Relaxed structures: AgCu3Ni2Sn2

In AgCu3Ni2Sn2, every Ni atom was replaced by Co or Pd. Each began in the structure of AgCu3Ni2Sn2, and the atoms and the lattice relaxed within its symmetry.

AgCu3Pd2Sn2 (R3m), held on the lattice of AgCu3Ni2Sn2, relaxed in PBEsol (VASP):
{"group": "R3m", "cell": {"a": 4.295, "c": 21.204}, "sites": [["Ag", "3a", 0, 0, 0.3718], ["Cu", "3a", 0, 0, 0.1252], ["Cu", "3a", 0, 0, 0.2425], ["Cu", "3a", 0, 0, 0.8793], ["Pd", "3a", 0, 0, 0.6233], ["Pd", "3a", 0, 0, 0.7591], ["Sn", "3a", 0, 0, 0.5004], ["Sn", "3a", 0, 0, 0.9985]]}
